Relaxed structures: Ga7AlAs2Sb6

Biaxial strain was applied to Ga7AlAs2Sb6 in the (001) plane. Positive strain is tensile. Indices refer to the conventional cell of the ordered crystal (Pm). The atoms and the rest of the lattice relaxed, so that the only stress is the imposed one.

Ga7AlAs2Sb6 (Pm), relaxed in LDA (CP2K):
{"group": "Pm", "cell": {"a": 8.447, "b": 4.22, "c": 11.868, "beta": 90.06}, "sites": [["Al", "1a", 0.0136, 0, 0.0065], ["As", "1a", 0.2552, 0, 0.1209], ["As", "1b", 0.4954, 0.5, 0.8795], ["Ga", "1a", 0.0013, 0, 0.5022], ["Ga", "1a", 0.4897, 0, 0.9944], ["Ga", "1a", 0.4983, 0, 0.4981], ["Ga", "1b", 0.2518, 0.5, 0.2358], ["Ga", "1b", 0.2611, 0.5, 0.7566], ["Ga", "1b", 0.7368, 0.5, 0.7601], ["Ga", "1b", 0.7479, 0.5, 0.2481], ["Sb", "1a", 0.2539, 0, 0.6287], ["Sb", "1a", 0.7457, 0, 0.6292], ["Sb", "1a", 0.7472, 0, 0.1203], ["Sb", "1b", 0.0027, 0.5, 0.8779], ["Sb", "1b", 0.0033, 0.5, 0.371], ["Sb", "1b", 0.4961, 0.5, 0.3707]]}

Ga7AlAs2Sb6 (Pm), +0.8% biaxial strain in the (001) plane, relaxed in r2SCAN (VASP):
{"group": "Pm", "cell": {"a": 8.604, "b": 4.302, "c": 11.921, "beta": 90.03}, "sites": [["Al", "1a", 0.0143, 0, 0.0063], ["As", "1a", 0.2549, 0, 0.1206], ["As", "1b", 0.495, 0.5, 0.8798], ["Ga", "1a", 0.0012, 0, 0.5022], ["Ga", "1a", 0.4896, 0, 0.9946], ["Ga", "1a", 0.4979, 0, 0.4979], ["Ga", "1b", 0.2524, 0.5, 0.2355], ["Ga", "1b", 0.2616, 0.5, 0.7566], ["Ga", "1b", 0.7362, 0.5, 0.7605], ["Ga", "1b", 0.748, 0.5, 0.2477], ["Sb", "1a", 0.2538, 0, 0.629], ["Sb", "1a", 0.7451, 0, 0.6294], ["Sb", "1a", 0.7475, 0, 0.1204], ["Sb", "1b", 0.0029, 0.5, 0.878], ["Sb", "1b", 0.0032, 0.5, 0.3709], ["Sb", "1b", 0.4965, 0.5, 0.3707]]}

Ga7AlAs2Sb6 (Pm), +0.8% biaxial strain in the (001) plane, relaxed in PBEsol (VASP):
{"group": "Pm", "cell": {"a": 8.594, "b": 4.29, "c": 11.868, "beta": 90.0}, "sites": [["Al", "1a", 0.0146, 0, 0.0068], ["As", "1a", 0.2558, 0, 0.1211], ["As", "1b", 0.4951, 0.5, 0.8798], ["Ga", "1a", 0.0011, 0, 0.5021], ["Ga", "1a", 0.4895, 0, 0.9942], ["Ga", "1a", 0.4982, 0, 0.498], ["Ga", "1b", 0.2521, 0.5, 0.2353], ["Ga", "1b", 0.2617, 0.5, 0.7568], ["Ga", "1b", 0.7361, 0.5, 0.7605], ["Ga", "1b", 0.748, 0.5, 0.2479], ["Sb", "1a", 0.2536, 0, 0.6289], ["Sb", "1a", 0.7454, 0, 0.6294], ["Sb", "1a", 0.747, 0, 0.1202], ["Sb", "1b", 0.0025, 0.5, 0.8775], ["Sb", "1b", 0.0033, 0.5, 0.3708], ["Sb", "1b", 0.4961, 0.5, 0.3707]]}

Ga7AlAs2Sb6 (Pm), +0.8% biaxial strain in the (001) plane, relaxed in LDA (CP2K):
{"group": "Pm", "cell": {"a": 8.515, "b": 4.254, "c": 11.769, "beta": 90.0}, "sites": [["Al", "1a", 0.0138, 0, 0.0063], ["As", "1a", 0.2549, 0, 0.121], ["As", "1b", 0.4953, 0.5, 0.8797], ["Ga", "1a", 0.0013, 0, 0.5022], ["Ga", "1a", 0.4897, 0, 0.9945], ["Ga", "1a", 0.4985, 0, 0.4979], ["Ga", "1b", 0.2517, 0.5, 0.2359], ["Ga", "1b", 0.2614, 0.5, 0.7565], ["Ga", "1b", 0.7369, 0.5, 0.7601], ["Ga", "1b", 0.7481, 0.5, 0.2478], ["Sb", "1a", 0.2538, 0, 0.6288], ["Sb", "1a", 0.7456, 0, 0.6293], ["Sb", "1a", 0.7473, 0, 0.1203], ["Sb", "1b", 0.0027, 0.5, 0.878], ["Sb", "1b", 0.0029, 0.5, 0.3712], ["Sb", "1b", 0.4962, 0.5, 0.3707]]}

Ga7AlAs2Sb6 (Pm), +1.6% biaxial strain in the (001) plane, relaxed in r2SCAN (VASP):
{"group": "Pm", "cell": {"a": 8.672, "b": 4.336, "c": 11.838, "beta": 90.02}, "sites": [["Al", "1a", 0.0146, 0, 0.0065], ["As", "1a", 0.2549, 0, 0.1205], ["As", "1b", 0.4952, 0.5, 0.8798], ["Ga", "1a", 0.0011, 0, 0.502], ["Ga", "1a", 0.4893, 0, 0.9945], ["Ga", "1a", 0.4981, 0, 0.498], ["Ga", "1b", 0.2521, 0.5, 0.2352], ["Ga", "1b", 0.2618, 0.5, 0.7567], ["Ga", "1b", 0.7363, 0.5, 0.7605], ["Ga", "1b", 0.748, 0.5, 0.2477], ["Sb", "1a", 0.2537, 0, 0.6291], ["Sb", "1a", 0.7453, 0, 0.6295], ["Sb", "1a", 0.7474, 0, 0.1203], ["Sb", "1b", 0.0029, 0.5, 0.8782], ["Sb", "1b", 0.0031, 0.5, 0.3709], ["Sb", "1b", 0.4963, 0.5, 0.3706]]}

Ga7AlAs2Sb6 (Pm), +1.6% biaxial strain in the (001) plane, relaxed in PBEsol (VASP):
{"group": "Pm", "cell": {"a": 8.662, "b": 4.324, "c": 11.773, "beta": 90.01}, "sites": [["Al", "1a", 0.0147, 0, 0.0067], ["As", "1a", 0.2556, 0, 0.1211], ["As", "1b", 0.4951, 0.5, 0.88], ["Ga", "1a", 0.001, 0, 0.5021], ["Ga", "1a", 0.4894, 0, 0.9943], ["Ga", "1a", 0.4982, 0, 0.498], ["Ga", "1b", 0.2521, 0.5, 0.2353], ["Ga", "1b", 0.2617, 0.5, 0.7568], ["Ga", "1b", 0.7361, 0.5, 0.7606], ["Ga", "1b", 0.748, 0.5, 0.2476], ["Sb", "1a", 0.2536, 0, 0.629], ["Sb", "1a", 0.7454, 0, 0.6295], ["Sb", "1a", 0.7471, 0, 0.12], ["Sb", "1b", 0.0026, 0.5, 0.8776], ["Sb", "1b", 0.0031, 0.5, 0.3708], ["Sb", "1b", 0.4963, 0.5, 0.3706]]}

Ga7AlAs2Sb6 (Pm), +1.6% biaxial strain in the (001) plane, relaxed in LDA (CP2K):
{"group": "Pm", "cell": {"a": 8.582, "b": 4.288, "c": 11.678, "beta": 90.02}, "sites": [["Al", "1a", 0.0137, 0, 0.0061], ["As", "1a", 0.2546, 0, 0.121], ["As", "1b", 0.4954, 0.5, 0.8799], ["Ga", "1a", 0.0013, 0, 0.5022], ["Ga", "1a", 0.4895, 0, 0.9946], ["Ga", "1a", 0.4985, 0, 0.4978], ["Ga", "1b", 0.2516, 0.5, 0.2358], ["Ga", "1b", 0.2615, 0.5, 0.7566], ["Ga", "1b", 0.7368, 0.5, 0.7601], ["Ga", "1b", 0.7481, 0.5, 0.2476], ["Sb", "1a", 0.2539, 0, 0.6289], ["Sb", "1a", 0.7456, 0, 0.6294], ["Sb", "1a", 0.7474, 0, 0.1201], ["Sb", "1b", 0.0028, 0.5, 0.878], ["Sb", "1b", 0.0028, 0.5, 0.3712], ["Sb", "1b", 0.4964, 0.5, 0.3705]]}

Ga7AlAs2Sb6 (Pm), +2.4% biaxial strain in the (001) plane, relaxed in r2SCAN (VASP):
{"group": "Pm", "cell": {"a": 8.74, "b": 4.37, "c": 11.75, "beta": 90.03}, "sites": [["Al", "1a", 0.0147, 0, 0.0064], ["As", "1a", 0.2547, 0, 0.1206], ["As", "1b", 0.4951, 0.5, 0.88], ["Ga", "1a", 0.0011, 0, 0.5021], ["Ga", "1a", 0.4891, 0, 0.9945], ["Ga", "1a", 0.4981, 0, 0.4979], ["Ga", "1b", 0.252, 0.5, 0.2353], ["Ga", "1b", 0.2619, 0.5, 0.7568], ["Ga", "1b", 0.7362, 0.5, 0.7607], ["Ga", "1b", 0.7479, 0.5, 0.2473], ["Sb", "1a", 0.2538, 0, 0.6291], ["Sb", "1a", 0.7453, 0, 0.6297], ["Sb", "1a", 0.7476, 0, 0.12], ["Sb", "1b", 0.0028, 0.5, 0.3708], ["Sb", "1b", 0.003, 0.5, 0.8783], ["Sb", "1b", 0.4966, 0.5, 0.3705]]}

Ga7AlAs2Sb6 (Pm), +2.4% biaxial strain in the (001) plane, relaxed in PBEsol (VASP):
{"group": "Pm", "cell": {"a": 8.73, "b": 4.358, "c": 11.679, "beta": 90.02}, "sites": [["Al", "1a", 0.0148, 0, 0.0066], ["As", "1a", 0.2554, 0, 0.1211], ["As", "1b", 0.4951, 0.5, 0.8802], ["Ga", "1a", 0.001, 0, 0.5022], ["Ga", "1a", 0.4893, 0, 0.9944], ["Ga", "1a", 0.4982, 0, 0.4979], ["Ga", "1b", 0.252, 0.5, 0.2354], ["Ga", "1b", 0.2617, 0.5, 0.7569], ["Ga", "1b", 0.736, 0.5, 0.7608], ["Ga", "1b", 0.748, 0.5, 0.2473], ["Sb", "1a", 0.2536, 0, 0.629], ["Sb", "1a", 0.7454, 0, 0.6297], ["Sb", "1a", 0.7474, 0, 0.1197], ["Sb", "1b", 0.0026, 0.5, 0.8777], ["Sb", "1b", 0.0028, 0.5, 0.3708], ["Sb", "1b", 0.4966, 0.5, 0.3705]]}

Ga7AlAs2Sb6 (Pm), +2.4% biaxial strain in the (001) plane, relaxed in LDA (CP2K):
{"group": "Pm", "cell": {"a": 8.65, "b": 4.321, "c": 11.587, "beta": 90.03}, "sites": [["Al", "1a", 0.0139, 0, 0.006], ["As", "1a", 0.2546, 0, 0.1209], ["As", "1b", 0.4954, 0.5, 0.8801], ["Ga", "1a", 0.0012, 0, 0.5023], ["Ga", "1a", 0.4895, 0, 0.9947], ["Ga", "1a", 0.4983, 0, 0.4978], ["Ga", "1b", 0.2517, 0.5, 0.2358], ["Ga", "1b", 0.2616, 0.5, 0.7567], ["Ga", "1b", 0.7367, 0.5, 0.7603], ["Ga", "1b", 0.748, 0.5, 0.2474], ["Sb", "1a", 0.2539, 0, 0.629], ["Sb", "1a", 0.7455, 0, 0.6295], ["Sb", "1a", 0.7477, 0, 0.1199], ["Sb", "1b", 0.0026, 0.5, 0.3711], ["Sb", "1b", 0.0029, 0.5, 0.878], ["Sb", "1b", 0.4966, 0.5, 0.3705]]}

Ga7AlAs2Sb6 (Pm), +2.4% biaxial strain in the (001) plane, other dimensions held, relaxed in r2SCAN (VASP):
{"group": "Pm", "cell": {"a": 8.74, "b": 4.37, "c": 12.003, "beta": 90.03}, "sites": [["Al", "1a", 0.0145, 0, 0.0063], ["As", "1a", 0.2544, 0, 0.1204], ["As", "1b", 0.4953, 0.5, 0.8794], ["Ga", "1a", 0.0012, 0, 0.5021], ["Ga", "1a", 0.4893, 0, 0.9945], ["Ga", "1a", 0.498, 0, 0.498], ["Ga", "1b", 0.2519, 0.5, 0.2356], ["Ga", "1b", 0.2619, 0.5, 0.7567], ["Ga", "1b", 0.7367, 0.5, 0.7603], ["Ga", "1b", 0.7479, 0.5, 0.2477], ["Sb", "1a", 0.2538, 0, 0.629], ["Sb", "1a", 0.7452, 0, 0.6295], ["Sb", "1a", 0.7476, 0, 0.1206], ["Sb", "1b", 0.0027, 0.5, 0.3711], ["Sb", "1b", 0.0032, 0.5, 0.8784], ["Sb", "1b", 0.4965, 0.5, 0.3707]]}

Ga7AlAs2Sb6 (Pm), +2.4% biaxial strain in the (001) plane, other dimensions held, relaxed in PBEsol (VASP):
{"group": "Pm", "cell": {"a": 8.73, "b": 4.358, "c": 11.969, "beta": 90.07}, "sites": [["Al", "1a", 0.0145, 0, 0.0064], ["As", "1a", 0.2551, 0, 0.1209], ["As", "1b", 0.4951, 0.5, 0.8795], ["Ga", "1a", 0.001, 0, 0.5021], ["Ga", "1a", 0.4894, 0, 0.9945], ["Ga", "1a", 0.4981, 0, 0.498], ["Ga", "1b", 0.252, 0.5, 0.2359], ["Ga", "1b", 0.2616, 0.5, 0.7565], ["Ga", "1b", 0.7364, 0.5, 0.7603], ["Ga", "1b", 0.748, 0.5, 0.2476], ["Sb", "1a", 0.2537, 0, 0.6288], ["Sb", "1a", 0.7453, 0, 0.6294], ["Sb", "1a", 0.7474, 0, 0.1204], ["Sb", "1b", 0.0028, 0.5, 0.371], ["Sb", "1b", 0.0029, 0.5, 0.8778], ["Sb", "1b", 0.4967, 0.5, 0.3707]]}

Ga7AlAs2Sb6 (Pm), +2.4% biaxial strain in the (001) plane, other dimensions held, relaxed in LDA (CP2K):
{"group": "Pm", "cell": {"a": 8.65, "b": 4.321, "c": 11.869, "beta": 90.06}, "sites": [["Al", "1a", 0.0135, 0, 0.006], ["As", "1a", 0.2545, 0, 0.1208], ["As", "1b", 0.4955, 0.5, 0.8794], ["Ga", "1a", 0.0013, 0, 0.502], ["Ga", "1a", 0.4898, 0, 0.9947], ["Ga", "1a", 0.4982, 0, 0.498], ["Ga", "1b", 0.2519, 0.5, 0.2362], ["Ga", "1b", 0.2613, 0.5, 0.7565], ["Ga", "1b", 0.737, 0.5, 0.7598], ["Ga", "1b", 0.7479, 0.5, 0.2478], ["Sb", "1a", 0.2538, 0, 0.6289], ["Sb", "1a", 0.7455, 0, 0.6292], ["Sb", "1a", 0.7476, 0, 0.1206], ["Sb", "1b", 0.0026, 0.5, 0.3712], ["Sb", "1b", 0.0029, 0.5, 0.8782], ["Sb", "1b", 0.4966, 0.5, 0.3708]]}
